Relaxed structures: Ti5Si3

The amount of C in Ti5Si3 was varied, by putting it in place of one Si atom in cells of 48, 32 and 16 atoms. In each cell the atoms and the lattice relaxed.

Ti5Si3 (P63/mcm), relaxed in optPBE-vdW (VASP):
{"group": "P6_3/mcm", "cell": {"a": 7.488, "c": 5.15}, "sites": [["Si", "6g", 0, 0.3912, 0.75], ["Ti", "4d", "1/3", "2/3", 0], ["Ti", "6g", 0, 0.2502, 0.25]]}

Ti5Si3 (P63/mcm), relaxed in r2SCAN+D3(BJ)-ATM (our DFT code):
{"group": "P6_3/mcm", "cell": {"a": 7.417, "c": 5.088}, "sites": [["Si", "6g", 0, 0.3923, 0.75], ["Ti", "4d", "1/3", "2/3", 0], ["Ti", "6g", 0, 0.2499, 0.25]]}

C substituting for Si in Ti5Si3 (P63/mcm), 5.56% C, relaxed in r2SCAN (our DFT code):
48
Lattice="3.7102 -6.3934 -5.0944 -7.4185 0 -5.093 3.7102 6.3934 -5.0944" pbc="T T T"
Ti -0.922 -1.588 -13.996
Ti -0.922 1.588 -13.996
Ti 0.917 -1.601 -11.467
Ti 0.917 1.601 -11.467
Si -1.451 -2.531 -11.419
Ti -1.855 0 -11.448
Si 2.865 0 -11.351
Si -1.451 2.531 -11.419
Si -2.231 -3.911 -8.924
Si 1.453 -2.537 -8.91
Ti -0.928 -1.603 -8.91
Si -2.923 0 -8.883
Ti 1.841 0 -8.892
Si 4.499 0 -8.947
Ti -0.928 1.603 -8.91
Si 1.453 2.537 -8.91
Si -2.231 3.911 -8.924
Ti 0.034 -4.386 -7.67
Ti 0.034 4.386 -7.67
Ti -3.705 -2.16 -7.638
Ti 3.713 -2.127 -7.635
Ti 3.713 2.127 -7.635
Ti -3.705 2.16 -7.638
Si -4.543 0 -6.488
Ti 4.619 -4.81 -6.356
Si 2.248 -3.893 -6.386
Si -1.445 -2.52 -6.387
Ti 0.92 -1.596 -6.373
Si 2.907 0 -6.36
Ti 0.92 1.596 -6.373
Si -1.445 2.52 -6.387
Si 2.248 3.893 -6.386
Ti 4.619 4.81 -6.356
Ti -1.91 0 -6.276
Ti -0.001 -4.247 -5.102
Ti 3.701 -2.147 -5.09
Ti -3.663 -1.999 -5.069
Ti -3.663 1.999 -5.069
Ti 3.701 2.147 -5.09
Ti -0.001 4.247 -5.102
Si 1.422 -2.498 -3.815
Ti -1.014 -1.517 -3.832
Ti -5.383 0 -3.816
C -2.699 0 -3.824
Ti 1.843 0 -3.849
Ti -1.014 1.517 -3.832
Si 1.422 2.498 -3.815
Ti -1.932 0 -1.389

C substituting for Si in Ti5Si3 (P63/mcm), 5.56% C, relaxed in PBEsol (our DFT code):
48
Lattice="3.6903 -6.3531 -5.0537 -7.3782 0 -5.0519 3.6903 6.3531 -5.0537" pbc="T T T"
Ti -0.912 -1.571 -13.882
Ti -0.912 1.571 -13.882
Ti 0.907 -1.583 -11.375
Ti -1.84 0 -11.356
Ti 0.907 1.583 -11.375
Si -1.444 -2.52 -11.326
Si 2.85 0 -11.26
Si -1.444 2.52 -11.326
Si -2.215 -3.883 -8.851
Si 4.472 0 -8.875
Si -2.215 3.883 -8.851
Si 1.447 -2.523 -8.84
Ti -0.917 -1.585 -8.838
Si -2.909 0 -8.81
Ti 1.825 0 -8.82
Ti -0.917 1.585 -8.838
Si 1.447 2.523 -8.84
Ti 0.04 -4.365 -7.611
Ti -3.687 -2.148 -7.577
Ti 3.693 -2.115 -7.573
Ti -3.687 2.148 -7.577
Ti 3.693 2.115 -7.573
Ti 0.04 4.365 -7.611
Si -4.518 0 -6.437
Si 2.234 -3.864 -6.329
Si -1.439 -2.51 -6.343
Ti 0.911 -1.579 -6.323
Si 2.896 0 -6.31
Ti 0.911 1.579 -6.323
Si -1.439 2.51 -6.343
Si 2.234 3.864 -6.329
Ti -1.901 0 -6.209
Ti -0.003 -4.221 -5.061
Ti -0.003 4.221 -5.061
Ti 3.683 -2.133 -5.048
Ti -3.638 -1.982 -5.027
Ti -3.638 1.982 -5.027
Ti 3.683 2.133 -5.048
Si 1.415 -2.485 -3.786
Ti -1.006 -1.497 -3.802
Ti -5.333 0 -3.786
C -2.706 0 -3.794
Ti 1.829 0 -3.82
Ti -1.006 1.497 -3.802
Si 1.415 2.485 -3.786
Ti -1.923 0 -1.393
Ti 0.898 -1.565 -1.251
Ti 0.898 1.565 -1.251

C substituting for Si in Ti5Si3 (P63/mcm), 5.56% C, relaxed in optPBE-vdW (VASP):
48
Lattice="3.7341 -6.429 -5.1308 -7.4658 0 -5.1291 3.7341 6.429 -5.1308" pbc="T T T"
Ti -0.925 -1.593 -14.094
Ti -0.925 1.593 -14.094
Si -1.458 -2.54 -11.501
Ti 0.919 -1.606 -11.549
Ti -1.863 0 -11.531
Ti 0.919 1.606 -11.549
Si -1.458 2.54 -11.501
Si 2.876 0 -11.444
Si -2.248 -3.937 -8.985
Si 1.46 -2.545 -8.975
Ti -0.93 -1.607 -8.973
Ti 1.851 0 -8.958
Si 4.536 0 -9.011
Ti -0.93 1.607 -8.973
Si 1.46 2.545 -8.975
Si -2.248 3.937 -8.985
Si -2.931 0 -8.946
Ti 0.038 -4.412 -7.726
Ti -3.731 -2.171 -7.691
Ti 3.737 -2.139 -7.69
Ti 3.737 2.139 -7.69
Ti -3.731 2.171 -7.691
Ti 0.038 4.412 -7.726
Si -4.579 0 -6.522
Ti 4.644 -4.841 -6.4
Si 2.266 -3.919 -6.428
Si -1.451 -2.53 -6.436
Ti 0.924 -1.601 -6.42
Si 2.921 0 -6.406
Ti 0.924 1.601 -6.42
Si -1.451 2.53 -6.436
Si 2.266 3.919 -6.428
Ti 4.644 4.841 -6.4
Ti -1.926 0 -6.302
Ti -0.003 -4.272 -5.139
Ti 3.726 -2.159 -5.125
Ti -3.683 -2.008 -5.104
Ti -3.683 2.008 -5.104
Ti 3.726 2.159 -5.125
Ti -0.003 4.272 -5.139
Ti -1.021 -1.515 -3.859
C -2.714 0 -3.851
Ti 1.856 0 -3.875
Ti -1.021 1.515 -3.859
Si 1.425 -2.505 -3.844
Ti -5.407 0 -3.843
Si 1.425 2.505 -3.844
Ti -1.947 0 -1.416

C substituting for Si in Ti5Si3 (P63/mcm), 5.56% C, relaxed in r2SCAN+D3(BJ)-ATM (our DFT code):
48
Lattice="3.6967 -6.3702 -5.0707 -7.3914 0 -5.0693 3.6967 6.3702 -5.0707" pbc="T T T"
Ti -0.915 -1.577 -13.931
Ti -0.915 1.577 -13.931
Si -1.446 -2.524 -11.364
Ti 0.911 -1.59 -11.414
Ti -1.843 0 -11.395
Ti 0.911 1.59 -11.414
Si -1.446 2.524 -11.364
Si 2.856 0 -11.295
Si -2.221 -3.894 -8.883
Si 1.449 -2.53 -8.869
Ti -0.922 -1.592 -8.868
Si 4.481 0 -8.905
Ti -0.922 1.592 -8.868
Si 1.449 2.53 -8.869
Si -2.221 3.894 -8.883
Si -2.915 0 -8.842
Ti 1.828 0 -8.85
Ti 0.035 -4.374 -7.635
Ti -3.692 -2.153 -7.602
Ti 3.7 -2.12 -7.599
Ti 3.7 2.12 -7.599
Ti -3.692 2.153 -7.602
Ti 0.035 4.374 -7.635
Si -4.525 0 -6.461
Si 2.239 -3.877 -6.357
Si -1.441 -2.514 -6.359
Si -1.441 2.514 -6.359
Si 2.239 3.877 -6.357
Ti 4.599 -4.798 -6.327
Ti 0.914 -1.586 -6.343
Si 2.899 0 -6.33
Ti 0.914 1.586 -6.343
Ti 4.599 4.798 -6.327
Ti -1.896 0 -6.25
Ti -0.001 -4.231 -5.078
Ti 3.687 -2.139 -5.066
Ti 3.687 2.139 -5.066
Ti -0.001 4.231 -5.078
Ti -3.648 -1.988 -5.045
Ti -3.648 1.988 -5.045
Si 1.418 -2.49 -3.797
Ti -1.006 -1.509 -3.815
Ti -5.372 0 -3.798
C -2.695 0 -3.806
Ti 1.83 0 -3.832
Ti -1.006 1.509 -3.815
Si 1.418 2.49 -3.797
Ti -1.918 0 -1.379

C substituting for Si in Ti5Si3 (P63/mcm), 5.56% C, relaxed in HSE06 (our DFT code):
48
Lattice="3.6912 -6.3698 -5.0777 -7.3811 0 -5.0768 3.6912 6.3698 -5.0777" pbc="T T T"
Ti -0.917 -1.579 -13.949
Ti -0.917 1.579 -13.949
Si -1.443 -2.521 -11.383
Ti 0.913 -1.594 -11.434
Ti -1.838 0 -11.41
Ti 0.913 1.594 -11.434
Si -1.443 2.521 -11.383
Si 2.855 0 -11.306
Si -2.221 -3.895 -8.896
Si 1.446 -2.53 -8.885
Ti -0.925 -1.596 -8.88
Si -2.914 0 -8.858
Ti 1.829 0 -8.859
Si 4.476 0 -8.922
Ti -0.925 1.596 -8.88
Si 1.446 2.53 -8.885
Si -2.221 3.895 -8.896
Ti 0.033 -4.376 -7.646
Ti -3.682 -2.152 -7.611
Ti 3.693 -2.115 -7.61
Ti 3.693 2.115 -7.61
Ti -3.682 2.152 -7.611
Ti 0.033 4.376 -7.646
Si -4.517 0 -6.474
Si 2.239 -3.88 -6.375
Si -1.437 -2.511 -6.36
Ti 0.916 -1.59 -6.352
Ti 0.916 1.59 -6.352
Si -1.437 2.511 -6.36
Si 2.239 3.88 -6.375
Ti 4.598 -4.792 -6.331
Ti -1.888 0 -6.263
Si 2.893 0 -6.335
Ti 4.598 4.792 -6.331
Ti 0.005 -4.229 -5.087
Ti 3.681 -2.141 -5.074
Ti 3.681 2.141 -5.074
Ti 0.005 4.229 -5.087
Ti -3.647 -1.98 -5.05
Ti -3.647 1.98 -5.05
Si 1.414 -2.488 -3.795
Ti -1.013 -1.51 -3.82
Ti -5.393 0 -3.8
C -2.692 0 -3.809
Ti 1.826 0 -3.836
Ti -1.013 1.51 -3.82
Si 1.414 2.488 -3.795
Ti -1.912 0 -1.386

C substituting for Si in Ti5Si3 (P63/mcm), 8.33% C, relaxed in r2SCAN (our DFT code):
{"group": "Amm2", "cell": {"a": 10.179, "b": 12.726, "c": 7.405}, "sites": [["C", "2a", 0, 0, 0.6362], ["Si", "2b", 0.5, 0, 0.6057], ["Si", "4c", 0.2598, 0, 0.3864], ["Si", "4d", 0, 0.1961, 0.1942], ["Si", "4e", 0.5, 0.196, 0.1964], ["Si", "8f", 0.2452, 0.1976, 0.8041], ["Ti", "2a", 0, 0, 0.2689], ["Ti", "2b", 0.5, 0, 0.2497], ["Ti", "4c", 0.2401, 0, 0.7417], ["Ti", "4d", 0, 0.1186, 0.8645], ["Ti", "4e", 0.5, 0.1241, 0.8746], ["Ti", "8f", 0.1212, 0.1567, 0.504], ["Ti", "8f", 0.2491, 0.1242, 0.1219], ["Ti", "8f", 0.3733, 0.1682, 0.5009]]}

C substituting for Si in Ti5Si3 (P63/mcm), 8.33% C, relaxed in PBEsol (our DFT code):
{"group": "Amm2", "cell": {"a": 10.095, "b": 12.644, "c": 7.367}, "sites": [["C", "2b", 0.5, 0, 0.6328], ["Si", "2a", 0, 0, 0.6056], ["Si", "4c", 0.24, 0, 0.3866], ["Si", "4d", 0, 0.1964, 0.1971], ["Si", "4e", 0.5, 0.1961, 0.194], ["Si", "8f", 0.2547, 0.1981, 0.8039], ["Ti", "2a", 0, 0, 0.249], ["Ti", "2b", 0.5, 0, 0.2718], ["Ti", "4c", 0.2616, 0, 0.7413], ["Ti", "4d", 0, 0.1236, 0.8756], ["Ti", "4e", 0.5, 0.1176, 0.8646], ["Ti", "8f", 0.1267, 0.1683, 0.5011], ["Ti", "8f", 0.251, 0.1235, 0.1212], ["Ti", "8f", 0.3791, 0.1563, 0.5044]]}

C substituting for Si in Ti5Si3 (P63/mcm), 8.33% C, relaxed in optPBE-vdW (VASP):
{"group": "Amm2", "cell": {"a": 10.249, "b": 12.795, "c": 7.456}, "sites": [["C", "2b", 0.5, 0, 0.6366], ["Si", "2a", 0, 0, 0.6072], ["Si", "4c", 0.2411, 0, 0.3855], ["Si", "4d", 0, 0.1958, 0.1963], ["Si", "4e", 0.5, 0.1955, 0.1931], ["Si", "8f", 0.2545, 0.1973, 0.8045], ["Ti", "2a", 0, 0, 0.25], ["Ti", "2b", 0.5, 0, 0.2703], ["Ti", "4c", 0.2618, 0, 0.7413], ["Ti", "4d", 0, 0.1236, 0.8755], ["Ti", "4e", 0.5, 0.1178, 0.8643], ["Ti", "8f", 0.1267, 0.1682, 0.501], ["Ti", "8f", 0.2509, 0.1238, 0.1213], ["Ti", "8f", 0.3789, 0.1566, 0.5042]]}

C substituting for Si in Ti5Si3 (P63/mcm), 8.33% C, relaxed in r2SCAN+D3(BJ)-ATM (our DFT code):
{"group": "Amm2", "cell": {"a": 10.13, "b": 12.681, "c": 7.379}, "sites": [["C", "2a", 0, 0, 0.6356], ["Si", "2b", 0.5, 0, 0.6053], ["Si", "4c", 0.2601, 0, 0.3866], ["Si", "4d", 0, 0.1964, 0.1943], ["Si", "4e", 0.5, 0.1962, 0.1966], ["Si", "8f", 0.245, 0.1978, 0.804], ["Ti", "2a", 0, 0, 0.2675], ["Ti", "2b", 0.5, 0, 0.2488], ["Ti", "4c", 0.2404, 0, 0.7426], ["Ti", "4d", 0, 0.1183, 0.8652], ["Ti", "4e", 0.5, 0.1238, 0.875], ["Ti", "8f", 0.1211, 0.1564, 0.504], ["Ti", "8f", 0.249, 0.1238, 0.1215], ["Ti", "8f", 0.3733, 0.1683, 0.501]]}

C substituting for Si in Ti5Si3 (P63/mcm), 8.33% C, relaxed in HSE06 (our DFT code):
{"group": "Amm2", "cell": {"a": 10.15, "b": 12.681, "c": 7.365}, "sites": [["C", "2a", 0, 0, 0.6339], ["Si", "2b", 0.5, 0, 0.6054], ["Si", "4c", 0.2604, 0, 0.387], ["Si", "4d", 0, 0.1963, 0.194], ["Si", "4e", 0.5, 0.1959, 0.1964], ["Si", "8f", 0.245, 0.1975, 0.8044], ["Ti", "2a", 0, 0, 0.266], ["Ti", "2b", 0.5, 0, 0.2489], ["Ti", "4c", 0.2408, 0, 0.7434], ["Ti", "4d", 0, 0.1184, 0.8637], ["Ti", "4e", 0.5, 0.124, 0.8745], ["Ti", "8f", 0.1213, 0.1563, 0.504], ["Ti", "8f", 0.2493, 0.1242, 0.1223], ["Ti", "8f", 0.3734, 0.1683, 0.5012]]}

C substituting for Si in Ti5Si3 (P63/mcm), 16.7% C, relaxed in r2SCAN (our DFT code):
16
Lattice="0 0 5.0721 7.3632 0 0 -3.6816 6.2818 0" pbc="T T T"
Ti 3.72 1.99 0.024
Ti 0.038 4.292 0.024
Ti 1.998 0 1.268
C 4.653 0 1.268
Ti 6.354 1.484 1.268
Si 1.427 2.46 1.268
Si 5.109 3.822 1.268
Ti 2.672 4.798 1.268
Ti 3.72 1.99 2.512
Ti 0.038 4.292 2.512
Si 2.794 0 3.804
Ti 5.431 0 3.804
Ti 0.872 1.554 3.804
Si -1.441 2.506 3.804
Si 2.241 3.776 3.804
Ti 4.554 4.728 3.804

C substituting for Si in Ti5Si3 (P63/mcm), 16.7% C, relaxed in PBEsol (our DFT code):
16
Lattice="0 0 5.0306 7.3215 0 0 -3.6608 6.2394 0" pbc="T T T"
Ti 3.703 1.971 0.027
Ti 0.042 4.268 0.027
Ti 2 0 1.258
C 4.601 0 1.258
Ti 6.319 1.463 1.258
Si 1.42 2.443 1.258
Si 5.081 3.796 1.258
Ti 2.658 4.777 1.258
Ti 3.703 1.971 2.488
Ti 0.042 4.268 2.488
Si 2.782 0 3.773
Ti 5.4 0 3.773
Ti 0.86 1.532 3.773
Si -1.433 2.498 3.773
Si 2.228 3.741 3.773
Ti 4.521 4.707 3.773

C substituting for Si in Ti5Si3 (P63/mcm), 16.7% C, relaxed in LDA (VASP):
16
Lattice="0 0 4.9829 7.2775 0 0 -3.6387 6.193 0" pbc="T T T"
Ti 3.683 1.952 0.029
Ti 0.045 4.241 0.029
Ti 1.995 0 1.246
C 4.576 0 1.246
Ti 6.283 1.448 1.246
Si 1.41 2.422 1.246
Si 5.049 3.771 1.246
Ti 2.644 4.745 1.246
Ti 3.683 1.952 2.462
Ti 0.045 4.241 2.462
Si 2.759 0 3.737
Ti 5.364 0 3.737
Ti 0.849 1.516 3.737
Si -1.423 2.483 3.737
Si 2.215 3.71 3.737
Ti 4.488 4.677 3.737

C substituting for Si in Ti5Si3 (P63/mcm), 16.7% C, relaxed in optPBE-vdW (VASP):
16
Lattice="0 0 5.1077 7.4112 0 0 -3.7056 6.3146 0" pbc="T T T"
Ti 3.747 1.996 0.025
Ti 0.041 4.318 0.025
Ti 2.022 0 1.277
C 4.682 0 1.277
Ti 6.393 1.481 1.277
Si 1.43 2.466 1.277
Si 5.136 3.849 1.277
Ti 2.687 4.833 1.277
Ti 3.747 1.996 2.529
Ti 0.041 4.318 2.529
Si 2.811 0 3.831
Ti 5.469 0 3.831
Ti 0.872 1.556 3.831
Si -1.447 2.518 3.831
Si 2.259 3.797 3.831
Ti 4.578 4.759 3.831

C substituting for Si in Ti5Si3 (P63/mcm), 16.7% C, relaxed in r2SCAN+D3(BJ)-ATM (our DFT code):
16
Lattice="0 0 5.0479 7.338 0 0 -3.669 6.2589 0" pbc="T T T"
Ti 3.708 1.98 0.025
Ti 0.039 4.279 0.025
Ti 1.981 0 1.262
C 4.633 0 1.262
Ti 6.338 1.476 1.262
Si 1.425 2.454 1.262
Si 5.094 3.805 1.262
Ti 2.669 4.783 1.262
Ti 3.708 1.98 2.499
Ti 0.039 4.279 2.499
Si 2.785 0 3.786
Ti 5.417 0 3.786
Ti 0.865 1.543 3.786
Si -1.437 2.5 3.786
Si 2.232 3.759 3.786
Ti 4.534 4.715 3.786

C substituting for Si in Ti5Si3 (P63/mcm), 16.7% C, relaxed in HSE06 (our DFT code):
16
Lattice="0 0 5.0559 7.319 0 0 -3.6595 6.2626 0" pbc="T T T"
Ti 3.699 1.984 0.022
Ti 0.04 4.279 0.022
Ti 1.973 0 1.264
C 4.604 0 1.264
Ti 6.31 1.479 1.264
Si 1.418 2.453 1.264
Si 5.077 3.81 1.264
Ti 2.65 4.784 1.264
Ti 3.699 1.984 2.506
Ti 0.04 4.279 2.506
Si 2.786 0 3.792
Ti 5.409 0 3.792
Ti 0.873 1.55 3.792
Si -1.429 2.494 3.792
Si 2.231 3.768 3.792
Ti 4.533 4.712 3.792
